LiSr2AgP2 (P-6m2)

The starting structure is a calculated one from the Open Quantum Materials Database.

Method
We optimised the atoms and lattice with plane-wave r2SCAN in VASP, keeping the symmetry. We then ran the hybrid HSE06 (VASP) on the result.

Computing times, on virtual CPUs of a shared Intel Xeon server
Method | k-points | One run
r2SCAN (VASP) | 6×6×3 | 86 s on 1 CPU
r2SCAN+D4 (VASP) | 6×6×3 | 82 s on 1 CPU
HSEsol (VASP) | 4×4×2 | 3.1 min on 2 CPUs
HSE06 (VASP) | 4×4×2 | 4.6 min on 2 CPUs
One run is the wall time to compute the 6-atom cell from scratch, at fixed geometry with those k-points, plus any analysis of its bands, orbitals and charges, which differs between methods. Semilocal runs correct the energies, forces and stresses of HSE06 (VASP) for a coarse k-mesh, and a single run's time leaves them out.

The formation energy's elemental references include orthorhombic P. A mobility here is the drift mobility that phonons alone allow, with no impurities, defects or alloy disorder; a Hall mobility can be 0.6 to 2 times that. It is from the Boltzmann equation at the r2SCAN geometry, with bands fitted to a separate HSE06 run and spin–orbit coupling added. The phonons and couplings are PBEsol's, as the program for them takes no meta-GGA. The phonons are adjusted to match the speeds of sound and zone-centre vibrations of r2SCAN (VASP), and PBEsol's permittivity is lowered by a rule tuned to measured ones. In tests with r2SCAN the mobility was 0.7 to 1.2 times the highest measured one for the purest crystals (Si, Ge, GaAs and InP). Across 33 crystals this ratio was typically 1.3, as it was with PBEsol, and between 0.8 and 5 in four cases out of five. A change of under about 10% can be numerical. The HSE06 k-mesh is coarse, which can put its gap about 0.05 eV off.

Structure
data_LiSr2AgP2
_symmetry_space_group_name_H-M 'P-6m2'
_symmetry_Int_Tables_number 187
_cell_length_a 4.391
_cell_length_b 4.391
_cell_length_c 8.198
_cell_angle_alpha 90
_cell_angle_beta 90
_cell_angle_gamma 120
loop_
_atom_site_label
_atom_site_fract_x
_atom_site_fract_y
_atom_site_fract_z
Li1 0 0 0
P1 0 0 0.5
P2 0.6667 0.3333 0
Sr1 0.3333 0.6667 0.2475
Ag1 0.6667 0.3333 0.5

Properties
Property | Method and value
Band gap (eV) | r2SCAN gives 0.94, HSE06 gives 1.31
Formation energy (eV/atom) | r2SCAN gives −1.021
Volume per atom (Å³) | r2SCAN gives 22.82
Electron mobility at 300 K (mean over directions), in cm²/(V s) | r2SCAN gives 60.5

In r2SCAN the gap is indirect; the valence edge is mainly P p and Ag d. PBEsol in the program Quantum ESPRESSO disagrees on the band gap, giving 0.59 eV. AM05 in the program VASP disagrees on the band gap, giving 0.60 eV.

Stability
At 0 K, r2SCAN finds no imaginary vibration at the zone centre.